Relaxed structures from a DFT study of C on O's site in Y2O3 (Ia-3)

They can include metastable forms and reference structures, such as a clean host or a free molecule. Learned potentials proposed many of the starting structures, and made any amorphous part.

A periodic cell (CO47Y32, charge +4), relaxed in HSE06:
80
Lattice="0 0 -10.6087 0 10.6087 0 10.6087 0 0" pbc="T T T"
Y 0.023 5.332 -10.55
Y 5.317 5.335 -10.604
Y 7.975 7.623 -10.605
Y 2.696 8.269 -10.575
Y 5.295 0.006 -10.547
Y 7.888 2.4 -10.528
Y 0.117 10.578 -10.508
O 3.801 1.389 -9.575
O 6.821 3.954 -9.564
O 1.496 6.707 -9.552
O 9.165 9.262 -9.577
O 9.573 1.514 -9.332
O 1.071 3.817 -9.233
O 6.371 6.81 -9.235
O 4.253 9.14 -9.223
O 6.69 1.087 -9.117
O 3.942 4.276 -9.129
O 9.24 6.365 -9.11
O 1.387 9.602 -9.069
Y 5.324 2.704 -8.319
Y 0.007 7.93 -8.302
Y 3.032 0.008 -7.965
Y 8.28 0.012 -7.994
Y 2.339 5.335 -7.966
Y 7.63 5.32 -7.956
Y 0.013 2.702 -7.621
Y 5.295 7.951 -7.647
O 9.241 4.257 -6.794
O 3.947 6.364 -6.79
O 6.674 9.569 -6.817
O 1.446 1.111 -6.68
O 4.329 1.508 -6.736
O 6.369 3.826 -6.684
O 1.067 6.831 -6.684
O 9.544 9.097 -6.648
O 9.172 1.345 -6.376
O 1.504 3.958 -6.361
O 6.817 6.701 -6.369
O 3.808 9.251 -6.362
Y 2.875 2.45 -5.492
Y 0.081 10.518 -5.533
Y 7.879 8.242 -5.389
Y 5.284 10.601 -5.362
Y 7.97 2.985 -5.315
Y 5.347 5.34 -5.309
Y 0.018 5.351 -5.348
Y 2.689 7.621 -5.32
O 6.701 1.384 -4.267
O 3.869 3.978 -4.28
O 9.153 6.816 -4.22
O 1.464 9.284 -4.245
O 9.666 3.821 -3.951
O 3.742 1.136 -3.881
O 4.288 6.824 -3.927
O 6.385 9.115 -3.946
O 6.737 4.263 -3.825
O 1.415 6.353 -3.814
O 9.378 9.915 -3.533
C 9.954 0.391 -3.067
Y 5.291 2.727 -3.01
Y 0.122 7.842 -2.925
Y 3.051 5.341 -2.656
Y 8.308 5.343 -2.663
Y 2.392 10.524 -2.587
Y 7.288 10.607 -2.637
Y 0.06 2.889 -2.264
Y 5.318 7.909 -2.29
O 9.411 0.827 -1.967
O 1.413 4.346 -1.475
O 6.72 6.35 -1.491
O 3.963 9.576 -1.495
O 6.392 1.524 -1.363
O 4.279 3.843 -1.387
O 9.598 6.763 -1.366
O 1.088 9.113 -1.336
O 1.47 1.426 -1.202
O 9.165 3.847 -1.078
O 3.842 6.706 -1.042
O 6.761 9.236 -1.022
Y 2.689 3.025 -0.004

A periodic cell (CO47Y32, charge +3, net moment 1 μB), relaxed in HSE06:
80
Lattice="0 0 -10.6087 0 10.6087 0 10.6087 0 0" pbc="T T T"
Y 5.29 0.016 -10.583
Y 7.907 2.378 -10.553
Y 0.026 5.334 -10.574
Y 2.704 8.268 -10.573
Y 0.092 10.576 -10.56
O 3.81 1.398 -9.567
O 6.83 3.944 -9.575
O 1.497 6.702 -9.55
O 9.154 9.254 -9.573
O 9.577 1.508 -9.325
O 1.066 3.824 -9.233
O 6.369 6.809 -9.24
O 4.269 9.155 -9.223
O 6.694 1.08 -9.133
O 3.948 4.279 -9.129
O 9.243 6.366 -9.12
O 1.385 9.603 -9.077
Y 5.329 2.697 -8.327
Y 0.01 7.945 -8.304
Y 3.021 0.009 -7.968
Y 8.284 0.014 -7.996
Y 2.335 5.334 -7.969
Y 7.632 5.322 -7.963
Y 0.009 2.696 -7.622
Y 5.301 7.962 -7.645
O 9.241 4.262 -6.797
O 3.951 6.365 -6.799
O 6.674 9.578 -6.809
O 1.429 1.11 -6.662
O 4.325 1.512 -6.73
O 6.369 3.834 -6.69
O 1.063 6.824 -6.69
O 9.545 9.11 -6.642
O 9.148 1.363 -6.392
O 1.502 3.959 -6.361
O 6.823 6.71 -6.369
O 3.813 9.249 -6.37
Y 2.861 2.441 -5.485
Y 0.032 10.551 -5.46
Y 7.892 8.259 -5.376
Y 7.968 2.99 -5.314
Y 5.346 5.345 -5.309
Y 0.016 5.354 -5.338
Y 2.679 7.624 -5.321
Y 5.275 10.598 -5.343
O 6.696 1.392 -4.278
O 3.862 3.982 -4.285
O 1.485 9.258 -4.279
O 9.143 6.799 -4.231
O 3.72 1.133 -3.872
O 9.652 3.828 -3.948
O 4.288 6.828 -3.931
O 6.394 9.127 -3.944
O 6.728 4.264 -3.823
O 1.404 6.364 -3.817
O 9.403 9.883 -3.543
Y 5.283 2.713 -3.013
C 10.145 0.318 -2.948
Y 0.094 7.895 -2.94
Y 7.386 0.019 -2.657
Y 3.035 5.345 -2.658
Y 8.311 5.343 -2.665
Y 2.302 10.526 -2.593
Y 0.021 2.823 -2.271
Y 5.313 7.939 -2.297
O 9.408 0.839 -1.874
O 1.402 4.318 -1.495
O 6.714 6.36 -1.498
O 3.941 9.582 -1.502
O 6.396 1.527 -1.382
O 4.275 3.842 -1.392
O 9.586 6.774 -1.375
O 1.116 9.04 -1.303
O 1.493 1.428 -1.133
O 9.157 3.859 -1.077
O 3.849 6.701 -1.045
O 6.77 9.249 -1.039
Y 2.679 3.024 -0.008
Y 5.321 5.33 -0.007
Y 7.971 7.629 -0.005

A periodic cell (CO47Y32, charge +2, net moment 2 μB), relaxed in HSE06:
80
Lattice="0 0 -10.6087 0 10.6087 0 10.6087 0 0" pbc="T T T"
Y 7.914 2.291 -10.592
Y 2.69 3.016 -10.593
Y 5.3 5.31 -10.597
Y 0.008 5.354 -10.575
Y 7.943 7.636 -10.577
Y 2.663 8.278 -10.578
Y 5.308 10.603 -10.598
Y 10.598 10.561 -10.577
O 3.808 1.379 -9.572
O 6.799 3.928 -9.565
O 1.482 6.695 -9.554
O 9.124 9.221 -9.558
O 9.571 1.494 -9.248
O 1.036 3.812 -9.246
O 6.35 6.792 -9.223
O 4.259 9.118 -9.226
O 6.673 1.045 -9.131
O 3.931 4.262 -9.13
O 9.231 6.353 -9.098
O 1.377 9.561 -9.103
Y 5.302 2.653 -8.326
Y 10.605 7.961 -8.301
Y 2.343 5.329 -7.985
Y 7.615 5.309 -7.955
Y 2.997 10.605 -7.959
Y 8.26 10.588 -7.984
Y 0.003 2.646 -7.61
Y 5.304 7.958 -7.613
O 1.391 1.042 -6.756
O 3.933 6.36 -6.775
O 6.669 9.558 -6.775
O 4.277 1.501 -6.7
O 6.332 3.803 -6.696
O 9.226 4.247 -6.74
O 1.062 6.829 -6.681
O 9.536 9.096 -6.685
O 9.055 1.34 -6.426
O 1.538 3.981 -6.422
O 6.8 6.678 -6.352
O 3.807 9.235 -6.352
Y 2.728 2.398 -5.409
Y 7.868 2.921 -5.406
Y 0.07 5.38 -5.396
Y 10.535 10.549 -5.394
Y 5.326 5.33 -5.303
Y 2.679 7.641 -5.296
Y 7.926 8.279 -5.298
Y 5.277 10.588 -5.304
C 0.276 2.332 -4.357
O 6.743 1.361 -4.271
O 3.862 3.949 -4.274
O 9.123 6.583 -4.244
O 1.481 9.337 -4.242
O 10.002 3.317 -4.135
O 4.267 6.803 -3.917
O 6.336 9.114 -3.917
O 3.784 1.097 -3.835
O 6.812 4.214 -3.831
O 1.382 6.376 -3.83
O 9.219 9.533 -3.83
Y 5.301 2.653 -3.002
Y 10.606 7.96 -2.986
Y 3 5.312 -2.652
Y 7.605 10.602 -2.653
Y 8.225 5.395 -2.572
Y 2.383 10.518 -2.571
Y 5.303 7.957 -2.299
Y 10.605 2.654 -1.992
O 6.677 6.364 -1.486
O 3.931 9.55 -1.485
O 9.217 1.021 -1.44
O 6.333 1.48 -1.39
O 4.27 3.826 -1.39
O 1.384 4.289 -1.442
O 9.54 6.825 -1.363
O 1.065 9.088 -1.363
O 1.513 1.358 -1.097
O 9.089 3.951 -1.088
O 3.816 6.682 -1.041
O 6.791 9.23 -1.042

A periodic cell (CO47Y32, charge +1, net moment 1 μB), relaxed in HSE06:
80
Lattice="0 0 -10.6087 0 10.6087 0 10.6087 0 0" pbc="T T T"
Y 7.942 2.29 -10.592
Y 2.684 3.008 -10.588
Y 0.01 5.327 -10.57
Y 5.326 5.292 -10.607
Y 7.965 7.608 -10.597
Y 2.665 8.274 -10.583
Y 0.004 10.575 -10.583
Y 5.303 10.604 -10.602
O 3.809 1.375 -9.56
O 6.811 3.918 -9.552
O 1.484 6.696 -9.558
O 9.148 9.199 -9.59
O 9.586 1.484 -9.253
O 1.044 3.801 -9.23
O 6.359 6.785 -9.23
O 4.261 9.114 -9.225
O 6.662 1.04 -9.145
O 3.949 4.259 -9.133
O 9.237 6.349 -9.096
O 1.388 9.559 -9.106
Y 5.31 2.649 -8.302
Y 0.003 7.966 -8.286
Y 2.355 5.33 -7.99
Y 8.242 10.554 -8.02
Y 7.623 5.301 -7.945
Y 2.994 10.607 -7.945
Y 10.605 2.634 -7.555
Y 5.306 7.949 -7.612
O 3.938 6.364 -6.775
O 6.659 9.544 -6.784
O 1.384 1.016 -6.746
O 4.248 1.516 -6.679
O 6.361 3.797 -6.68
O 9.245 4.259 -6.747
O 1.065 6.82 -6.674
O 9.541 9.12 -6.678
O 8.934 1.308 -6.522
O 1.592 3.999 -6.441
O 6.802 6.674 -6.349
O 3.814 9.236 -6.349
Y 10.475 0.066 -5.352
Y 2.652 2.39 -5.361
Y 7.95 2.917 -5.371
Y 0.087 5.333 -5.368
Y 5.329 5.31 -5.301
Y 2.668 7.648 -5.297
Y 7.942 8.285 -5.305
Y 5.284 10.604 -5.307
C 0.075 2.445 -4.473
O 6.761 1.363 -4.26
O 3.845 3.941 -4.266
O 9.14 6.604 -4.261
O 1.463 9.35 -4.252
O 9.838 3.507 -3.992
O 4.269 6.8 -3.918
O 6.335 9.117 -3.92
O 3.807 1.084 -3.828
O 6.78 4.221 -3.823
O 1.395 6.38 -3.823
O 9.203 9.542 -3.82
Y 5.304 2.652 -3.008
Y 10.608 7.968 -3.006
Y 3.006 5.309 -2.646
Y 8.28 5.34 -2.608
Y 2.382 10.515 -2.585
Y 7.604 10.603 -2.644
Y 5.321 7.942 -2.303
Y 0.016 2.65 -2.066
O 6.708 6.338 -1.506
O 3.938 9.537 -1.491
O 9.225 1.015 -1.447
O 6.336 1.481 -1.387
O 4.275 3.817 -1.387
O 1.4 4.289 -1.435
O 9.563 6.804 -1.379
O 1.072 9.084 -1.369
O 1.535 1.35 -1.104
O 9.095 3.946 -1.058
O 3.837 6.675 -1.034
O 6.795 9.218 -1.035

A periodic cell (CO47Y32, net moment 2 μB), relaxed in HSE06:
80
Lattice="0 0 -10.6087 0 10.6087 0 10.6087 0 0" pbc="T T T"
Y 7.941 2.292 -10.594
Y 10.604 5.319 -10.594
O 3.81 1.378 -9.578
O 6.79 3.925 -9.564
O 1.485 6.692 -9.57
O 9.119 9.225 -9.579
O 9.569 1.487 -9.227
O 1.039 3.814 -9.229
O 6.349 6.785 -9.231
O 4.263 9.11 -9.24
O 6.681 1.034 -9.132
O 3.922 4.257 -9.121
O 9.224 6.351 -9.112
O 1.379 9.563 -9.121
Y 5.319 2.651 -8.323
Y 10.607 7.949 -8.314
Y 2.307 5.32 -7.969
Y 7.617 5.291 -7.955
Y 3.011 10.596 -7.964
Y 8.289 10.597 -7.975
Y 0.01 2.639 -7.603
Y 5.303 7.948 -7.617
O 1.403 1.042 -6.799
O 9.24 4.246 -6.784
O 3.929 6.342 -6.794
O 6.682 9.548 -6.804
O 4.32 1.456 -6.728
O 6.353 3.804 -6.682
O 1.043 6.802 -6.683
O 9.529 9.079 -6.712
O 9.108 1.354 -6.375
O 1.517 3.944 -6.382
O 6.798 6.673 -6.362
O 3.817 9.217 -6.355
Y 2.77 2.383 -5.4
Y 10.573 10.528 -5.374
Y 7.976 2.985 -5.295
Y 0.015 5.286 -5.294
Y 5.329 5.314 -5.299
Y 2.659 7.606 -5.308
Y 7.942 8.28 -5.306
Y 5.314 10.594 -5.311
O 6.805 1.37 -4.259
O 3.856 3.945 -4.272
O 9.124 6.673 -4.266
O 1.497 9.247 -4.269
C 0.967 1.621 -3.99
O 9.556 3.829 -3.894
O 4.263 6.798 -3.925
O 6.346 9.106 -3.928
O 3.933 1.043 -3.841
O 6.695 4.254 -3.813
O 1.386 6.352 -3.815
O 9.215 9.526 -3.835
Y 5.312 2.645 -3.004
Y 0.001 7.957 -3.002
Y 2.999 5.295 -2.655
Y 8.297 5.318 -2.656
Y 7.622 10.601 -2.657
Y 2.328 10.603 -2.643
Y 5.304 7.951 -2.307
Y 10.542 2.706 -2.21
O 1.374 4.298 -1.457
O 6.678 6.349 -1.493
O 3.919 9.564 -1.5
O 9.194 1.041 -1.446
O 6.339 1.485 -1.383
O 4.258 3.81 -1.386
O 9.561 6.805 -1.38
O 1.05 9.116 -1.383
O 1.479 1.392 -1.067
O 9.087 3.945 -1.014
O 3.81 6.682 -1.047
O 6.79 9.226 -1.048
Y 2.649 3.006 -0.004
Y 5.301 5.304 -0.004
Y 7.95 7.608 -0.002
Y 2.65 8.302 -0.004
Y 5.302 10.606 -0.011
Y 10.604 10.604 -0.006

A periodic cell (CO47Y32, charge -1, net moment 1 μB), relaxed in HSE06:
80
Lattice="0 0 -10.6087 0 10.6087 0 10.6087 0 0" pbc="T T T"
Y 7.944 2.302 -10.601
Y 2.643 3.007 -10.604
Y 10.596 5.322 -10.597
O 3.82 1.381 -9.578
O 6.782 3.926 -9.554
O 1.489 6.693 -9.57
O 9.115 9.224 -9.576
O 9.557 1.491 -9.229
O 1.032 3.823 -9.229
O 6.345 6.788 -9.232
O 4.265 9.105 -9.249
O 6.68 1.033 -9.128
O 3.923 4.26 -9.118
O 9.219 6.357 -9.107
O 1.384 9.55 -9.129
Y 5.311 2.644 -8.311
Y 10.607 7.955 -8.304
Y 2.303 5.312 -7.965
Y 7.614 5.297 -7.952
Y 3.011 10.601 -7.973
Y 8.302 10.598 -7.962
Y 0.005 2.642 -7.616
Y 5.304 7.951 -7.617
O 1.395 1.05 -6.881
O 9.233 4.255 -6.784
O 3.932 6.339 -6.804
O 6.685 9.549 -6.808
O 4.319 1.44 -6.723
O 6.36 3.801 -6.681
O 1.044 6.79 -6.683
O 9.536 9.082 -6.714
O 9.111 1.366 -6.375
O 1.504 3.939 -6.386
O 6.798 6.676 -6.361
O 3.815 9.21 -6.358
Y 2.704 2.34 -5.357
Y 7.984 2.985 -5.291
Y 0.02 5.264 -5.279
Y 5.32 5.301 -5.304
Y 2.653 7.595 -5.305
Y 7.967 8.288 -5.313
Y 0.032 10.594 -5.325
Y 5.314 10.595 -5.309
O 6.816 1.371 -4.264
O 3.864 3.935 -4.274
O 9.127 6.675 -4.27
O 1.49 9.182 -4.274
C 1.026 1.589 -3.952
O 9.524 3.848 -3.888
O 4.262 6.787 -3.927
O 6.354 9.103 -3.93
O 3.984 1.033 -3.824
O 6.69 4.26 -3.814
O 1.387 6.328 -3.813
O 9.217 9.525 -3.828
Y 5.314 2.644 -3.006
Y 0.006 7.959 -3.011
Y 2.285 0.056 -2.711
Y 2.991 5.266 -2.665
Y 8.291 5.319 -2.65
Y 7.635 10.606 -2.664
Y 5.289 7.962 -2.316
Y 10.588 2.687 -2.233
O 6.666 6.361 -1.492
O 3.914 9.569 -1.509
O 9.191 1.039 -1.441
O 6.344 1.487 -1.385
O 4.263 3.803 -1.381
O 1.381 4.312 -1.435
O 9.555 6.814 -1.378
O 1.035 9.124 -1.392
O 3.803 6.676 -1.055
O 6.792 9.228 -1.054
O 1.477 1.393 -1.003
O 9.056 3.975 -0.997
Y -0.001 -0.001 -0.01
Y 5.296 0 -0.024
Y 5.298 5.305 -0.006
Y 7.948 7.613 -0.002
Y 2.642 8.31 -0.028

A periodic cell (CO47Y32, charge -2), relaxed in HSE06:
80
Lattice="0 0 -10.6087 0 10.6087 0 10.6087 0 0" pbc="T T T"
Y 2.633 3.002 -10.603
O 3.835 1.383 -9.578
O 6.784 3.924 -9.55
O 1.485 6.689 -9.578
O 9.117 9.218 -9.58
O 9.559 1.495 -9.233
O 1.027 3.826 -9.231
O 6.348 6.785 -9.228
O 4.273 9.101 -9.243
O 6.685 1.036 -9.132
O 3.927 4.259 -9.114
O 9.218 6.351 -9.11
O 1.39 9.538 -9.133
Y 5.312 2.636 -8.304
Y -0.001 7.959 -8.304
Y 2.3 5.315 -7.97
Y 3.017 10.604 -7.972
Y 8.307 10.598 -7.963
Y 7.614 5.294 -7.946
Y 0.01 2.637 -7.601
Y 5.305 7.952 -7.61
O 1.391 1.037 -6.935
O 9.234 4.262 -6.778
O 3.935 6.339 -6.807
O 6.681 9.548 -6.813
O 4.319 1.43 -6.727
O 6.363 3.803 -6.677
O 1.044 6.793 -6.685
O 9.526 9.082 -6.728
O 9.07 1.379 -6.41
O 1.514 3.962 -6.413
O 6.798 6.676 -6.356
O 3.818 9.205 -6.355
Y 0.047 0.066 -5.281
Y 2.628 2.321 -5.313
Y 7.997 2.989 -5.279
Y 0.029 5.246 -5.269
Y 5.312 5.293 -5.303
Y 2.647 7.596 -5.302
Y 7.982 8.303 -5.317
Y 5.31 10.605 -5.31
O 6.824 1.375 -4.262
O 3.86 3.939 -4.269
O 9.134 6.689 -4.275
O 1.491 9.167 -4.275
C 1.025 1.578 -3.971
O 9.48 3.905 -3.877
O 4.263 6.787 -3.928
O 6.352 9.101 -3.93
O 4.015 1.011 -3.813
O 6.673 4.268 -3.809
O 1.39 6.322 -3.811
O 9.206 9.522 -3.821
Y 5.305 2.637 -3.015
Y 0.01 7.972 -3.021
Y 2.259 0.088 -2.722
Y 2.993 5.256 -2.664
Y 7.638 10.607 -2.665
Y 8.293 5.325 -2.65
Y 0.011 2.642 -2.317
Y 5.286 7.966 -2.312
O 6.66 6.364 -1.481
O 3.941 9.55 -1.479
O 9.189 1.03 -1.443
O 6.345 1.49 -1.385
O 4.269 3.799 -1.375
O 1.387 4.306 -1.441
O 9.553 6.815 -1.381
O 1.03 9.116 -1.387
O 6.802 9.227 -1.051
O 9.051 3.979 -0.995
O 3.804 6.667 -1.049
O 1.481 1.384 -0.936
Y 0.005 0.004 -0.011
Y 7.96 2.302 -0.003
Y 5.298 5.298 -0.003
Y 10.596 5.306 -0.004
Y 7.955 7.611 -0.003
Y 2.641 8.315 -0.034
Y 5.299 10.607 -0.024

A periodic cell (CO47Y32, charge +4), relaxed in DD-RSH-CAM:
80
Lattice="0 0 -10.6087 0 10.6087 0 10.6087 0 0" pbc="T T T"
Y 0.023 5.335 -10.55
Y 5.314 5.335 -10.604
Y 7.971 7.619 -10.599
Y 2.695 8.274 -10.577
Y 5.295 0.009 -10.548
Y 7.885 2.398 -10.523
Y 0.118 10.572 -10.506
O 3.804 1.394 -9.574
O 6.812 3.949 -9.56
O 9.17 9.258 -9.573
O 1.488 6.712 -9.549
O 9.567 1.501 -9.333
O 1.071 3.825 -9.228
O 6.37 6.802 -9.232
O 4.252 9.146 -9.221
O 6.693 1.089 -9.121
O 3.935 4.272 -9.135
O 9.239 6.368 -9.112
O 1.391 9.601 -9.073
Y 5.322 2.703 -8.323
Y 0.007 7.93 -8.304
Y 3.039 0.007 -7.967
Y 8.283 0.014 -7.994
Y 2.333 5.336 -7.965
Y 7.625 5.318 -7.958
Y 0.009 2.704 -7.619
Y 5.292 7.951 -7.644
O 9.238 4.256 -6.786
O 3.942 6.368 -6.784
O 6.678 9.562 -6.811
O 1.446 1.111 -6.678
O 4.327 1.506 -6.738
O 6.37 3.834 -6.688
O 1.068 6.824 -6.684
O 9.541 9.101 -6.651
O 9.178 1.349 -6.381
O 1.497 3.952 -6.364
O 6.811 6.701 -6.374
O 3.813 9.247 -6.365
Y 2.879 2.448 -5.494
Y 0.078 10.515 -5.538
Y 7.877 8.237 -5.392
Y 5.286 10.6 -5.365
Y 7.966 2.993 -5.323
Y 0.02 5.349 -5.345
Y 5.344 5.338 -5.309
Y 2.69 7.618 -5.319
O 6.698 1.386 -4.264
O 3.877 3.972 -4.279
O 9.161 6.821 -4.214
O 1.457 9.28 -4.241
O 3.736 1.139 -3.888
O 9.663 3.828 -3.944
O 4.286 6.817 -3.921
O 6.39 9.12 -3.948
O 6.743 4.26 -3.833
O 1.418 6.356 -3.816
O 9.386 9.94 -3.535
C 9.952 0.395 -3.063
Y 5.293 2.724 -3.016
Y 0.125 7.842 -2.927
Y 3.056 5.343 -2.654
Y 8.315 5.343 -2.662
Y 2.396 10.522 -2.583
Y 7.288 10.605 -2.638
Y 0.056 2.891 -2.255
Y 5.322 7.908 -2.286
O 9.411 0.825 -1.975
O 1.415 4.342 -1.473
O 6.726 6.351 -1.483
O 3.963 9.571 -1.489
O 6.398 1.516 -1.366
O 4.277 3.848 -1.394
O 9.594 6.763 -1.367
O 1.092 9.116 -1.338
O 1.465 1.427 -1.202
O 9.168 3.844 -1.074
O 3.849 6.71 -1.043
O 6.756 9.234 -1.025
Y 2.689 3.03 -0.005

A periodic cell (CO47Y32, charge +3, net moment 1 μB), relaxed in DD-RSH-CAM:
80
Lattice="0 0 -10.6087 0 10.6087 0 10.6087 0 0" pbc="T T T"
Y 5.29 0.017 -10.584
Y 0.024 5.336 -10.573
Y 2.701 8.274 -10.575
Y 0.092 10.574 -10.557
Y 7.902 2.377 -10.548
O 3.813 1.401 -9.566
O 6.821 3.939 -9.571
O 9.16 9.251 -9.569
O 1.49 6.705 -9.548
O 9.57 1.497 -9.325
O 1.067 3.831 -9.229
O 6.369 6.801 -9.236
O 4.265 9.16 -9.22
O 6.695 1.085 -9.136
O 3.942 4.276 -9.135
O 9.239 6.368 -9.122
O 1.388 9.602 -9.08
Y 5.326 2.696 -8.33
Y 0.009 7.945 -8.307
Y 3.026 0.008 -7.969
Y 8.286 0.016 -7.997
Y 2.33 5.334 -7.967
Y 7.626 5.32 -7.964
Y 0.006 2.697 -7.62
Y 5.298 7.961 -7.642
O 9.237 4.26 -6.788
O 3.946 6.369 -6.793
O 6.676 9.572 -6.804
O 1.43 1.113 -6.655
O 4.322 1.509 -6.733
O 6.37 3.839 -6.692
O 1.064 6.82 -6.692
O 9.54 9.115 -6.646
O 9.154 1.367 -6.398
O 1.496 3.954 -6.364
O 6.816 6.711 -6.373
O 3.819 9.247 -6.373
Y 2.865 2.439 -5.488
Y 0.027 10.547 -5.466
Y 7.89 8.257 -5.379
Y 7.966 2.996 -5.318
Y 5.343 5.343 -5.31
Y 0.017 5.353 -5.337
Y 2.68 7.622 -5.32
Y 5.28 10.598 -5.346
O 6.694 1.393 -4.273
O 3.871 3.976 -4.283
O 1.48 9.254 -4.274
O 9.15 6.803 -4.228
O 3.715 1.138 -3.88
O 9.649 3.838 -3.941
O 4.285 6.821 -3.925
O 6.4 9.132 -3.944
O 6.733 4.261 -3.831
O 1.407 6.366 -3.821
O 9.412 9.889 -3.541
C 10.138 0.331 -2.963
Y 5.286 2.711 -3.017
Y 0.096 7.895 -2.943
Y 7.393 0.016 -2.657
Y 3.039 5.345 -2.657
Y 8.316 5.345 -2.665
Y 2.311 10.523 -2.588
Y 0.014 2.825 -2.262
Y 5.318 7.937 -2.293
O 9.417 0.831 -1.875
O 1.402 4.315 -1.489
O 6.72 6.361 -1.491
O 3.942 9.576 -1.495
O 6.403 1.519 -1.384
O 4.273 3.847 -1.398
O 9.583 6.771 -1.377
O 1.119 9.05 -1.309
O 1.488 1.43 -1.136
O 9.158 3.857 -1.075
O 3.853 6.705 -1.047
O 6.764 9.247 -1.041
Y 2.678 3.028 -0.01
Y 5.318 5.331 -0.007
Y 7.969 7.624 -0.001

A periodic cell (CO47Y32, charge +2, net moment 2 μB), relaxed in DD-RSH-CAM:
80
Lattice="0 0 -10.6087 0 10.6087 0 10.6087 0 0" pbc="T T T"
Y 7.909 2.287 -10.591
Y 2.693 3.02 -10.594
Y 5.299 5.31 -10.596
Y 0.009 5.359 -10.57
Y 7.941 7.636 -10.574
Y 2.664 8.278 -10.577
Y 5.308 10.604 -10.598
Y 10.594 10.559 -10.575
O 3.814 1.383 -9.568
O 6.791 3.924 -9.562
O 1.477 6.699 -9.551
O 9.128 9.219 -9.555
O 9.567 1.487 -9.246
O 1.04 3.819 -9.246
O 6.353 6.786 -9.22
O 4.255 9.124 -9.223
O 6.676 1.048 -9.138
O 3.927 4.259 -9.136
O 9.228 6.359 -9.103
O 1.378 9.557 -9.109
Y 5.304 2.654 -8.328
Y 10.606 7.96 -8.303
Y 2.34 5.327 -7.984
Y 7.613 5.309 -7.957
Y 2.999 10.603 -7.96
Y 8.261 10.591 -7.985
Y 0.002 2.647 -7.614
Y 5.304 7.957 -7.609
O 1.392 1.047 -6.752
O 3.93 6.364 -6.769
O 6.673 9.552 -6.769
O 4.275 1.497 -6.706
O 6.34 3.808 -6.698
O 9.227 4.243 -6.737
O 1.063 6.821 -6.683
O 9.534 9.1 -6.689
O 9.06 1.338 -6.433
O 1.537 3.977 -6.43
O 6.795 6.679 -6.354
O 3.813 9.232 -6.354
Y 2.741 2.399 -5.421
Y 7.869 2.918 -5.411
Y 0.078 5.376 -5.398
Y 10.529 10.541 -5.403
Y 5.325 5.33 -5.304
Y 2.681 7.635 -5.298
Y 7.925 8.281 -5.299
Y 5.28 10.587 -5.307
O 6.736 1.364 -4.27
C 0.271 2.338 -4.344
O 3.873 3.945 -4.274
O 9.136 6.582 -4.235
O 1.47 9.336 -4.233
O 10.004 3.319 -4.131
O 4.265 6.796 -3.913
O 6.338 9.121 -3.914
O 3.779 1.098 -3.843
O 6.819 4.213 -3.837
O 1.388 6.38 -3.838
O 9.214 9.527 -3.839
Y 5.301 2.654 -3.006
Y 10.607 7.96 -2.989
Y 3.005 5.311 -2.651
Y 7.602 10.602 -2.651
Y 8.22 5.403 -2.566
Y 2.386 10.512 -2.565
Y 5.303 7.958 -2.296
Y 10.6 2.66 -1.98
O 6.677 6.369 -1.478
O 3.929 9.546 -1.478
O 9.212 1.028 -1.429
O 6.334 1.473 -1.395
O 4.268 3.834 -1.395
O 1.386 4.287 -1.43
O 9.534 6.823 -1.363
O 1.071 9.093 -1.363
O 1.505 1.359 -1.101
O 9.092 3.955 -1.088
O 3.822 6.684 -1.044
O 6.784 9.229 -1.045

A periodic cell (CO47Y32, charge +1, net moment 1 μB), relaxed in DD-RSH-CAM:
80
Lattice="0 0 -10.6087 0 10.6087 0 10.6087 0 0" pbc="T T T"
Y 5.3 0.001 -10.606
Y 7.941 2.288 -10.59
Y 2.684 3.012 -10.59
Y 0.009 5.329 -10.566
Y 5.321 5.295 -10.604
Y 7.967 7.606 -10.6
Y 2.662 8.28 -10.581
Y -0.001 10.572 -10.584
O 3.815 1.381 -9.556
O 6.799 3.915 -9.552
O 1.48 6.698 -9.555
O 9.149 9.196 -9.584
O 9.582 1.476 -9.255
O 6.665 1.04 -9.153
O 1.049 3.809 -9.227
O 6.365 6.781 -9.224
O 4.26 9.121 -9.223
O 3.943 4.256 -9.138
O 9.234 6.356 -9.098
O 1.39 9.559 -9.112
Y 5.314 2.649 -8.307
Y 0.008 7.967 -8.292
Y 2.348 5.328 -7.987
Y 8.246 10.561 -8.018
Y 7.621 5.295 -7.948
Y 2.998 10.605 -7.946
Y 10.601 2.634 -7.558
Y 5.301 7.946 -7.608
O 3.935 6.363 -6.767
O 6.661 9.535 -6.781
O 1.389 1.024 -6.745
O 4.25 1.508 -6.686
O 6.366 3.802 -6.682
O 9.246 4.255 -6.74
O 1.063 6.811 -6.676
O 9.534 9.119 -6.686
O 8.941 1.309 -6.528
O 1.585 3.992 -6.442
O 6.8 6.677 -6.355
O 3.82 9.233 -6.35
Y 10.473 0.054 -5.369
Y 2.669 2.389 -5.372
Y 7.955 2.917 -5.369
Y 0.089 5.331 -5.363
Y 5.335 5.311 -5.299
Y 2.667 7.641 -5.299
Y 7.94 8.29 -5.301
Y 5.289 10.604 -5.308
C 0.07 2.43 -4.467
O 6.757 1.365 -4.257
O 3.857 3.938 -4.267
O 9.148 6.604 -4.255
O 1.458 9.348 -4.242
O 9.841 3.504 -3.99
O 4.268 6.795 -3.915
O 6.335 9.122 -3.917
O 3.804 1.083 -3.836
O 6.786 4.219 -3.825
O 1.4 6.384 -3.827
O 9.2 9.543 -3.832
Y 5.305 2.651 -3.012
Y 10.605 7.97 -3.012
Y 3.014 5.31 -2.646
Y 8.277 5.351 -2.602
Y 2.383 10.513 -2.577
Y 7.6 10.598 -2.642
Y 5.322 7.942 -2.3
Y 0.01 2.661 -2.056
O 6.708 6.341 -1.496
O 3.935 9.533 -1.485
O 9.217 1.022 -1.439
O 6.341 1.475 -1.393
O 4.275 3.825 -1.391
O 1.404 4.291 -1.424
O 9.561 6.801 -1.38
O 1.075 9.088 -1.373
O 1.524 1.353 -1.107
O 9.094 3.951 -1.061
O 3.841 6.681 -1.036
O 6.785 9.216 -1.034
